Relaxed structures: WN

In WN, one W atom in 18 was replaced by V, Mn or Nb. All runs used one cell of 36 atoms, in which the atoms and the lattice relaxed.

V substituting for W in WN (P-6m2), 1 in 18, relaxed in PBE:
{"group": "R3m", "cell": {"a": 8.597, "c": 17.296}, "sites": [["N", "9b", 0.2203, 0.1102, 0.8347], ["N", "9b", 0.2206, 0.1103, 0.9991], ["N", "9b", 0.2215, 0.1108, 0.6672], ["N", "9b", 0.2219, 0.4438, 0.8332], ["N", "9b", 0.2219, 0.4438, 0.9991], ["N", "9b", 0.222, 0.111, 0.4997], ["V", "3a", 0, 0, 0.9167], ["W", "3a", 0, 0, 0.0803], ["W", "3a", 0, 0, 0.2489], ["W", "3a", 0, 0, 0.4167], ["W", "3a", 0, 0, 0.5843], ["W", "3a", 0, 0, 0.7531], ["W", "18c", 0.0001, 0.3328, 0.75], ["W", "18c", 0.0015, 0.3347, 0.5834]]}

Mn substituting for W in WN (P-6m2), 1 in 18, spin-polarized, relaxed in PBE:
{"group": "R3m", "cell": {"a": 8.607, "c": 17.328}, "sites": [["Mn", "3a", 0, 0, 0.9174], ["N", "9b", 0.2206, 0.1103, 0.6676], ["N", "9b", 0.2207, 0.4415, 0.4981], ["N", "9b", 0.221, 0.4419, 0.67], ["N", "9b", 0.221, 0.1105, 0.4978], ["N", "9b", 0.2217, 0.4434, 0.8343], ["N", "9b", 0.2219, 0.4437, 0.9985], ["W", "3a", 0, 0, 0.081], ["W", "3a", 0, 0, 0.249], ["W", "3a", 0, 0, 0.4163], ["W", "3a", 0, 0, 0.5851], ["W", "3a", 0, 0, 0.7542], ["W", "18c", 0.0009, 0.3335, 0.4165], ["W", "18c", 0.0012, 0.3336, 0.2498]]}
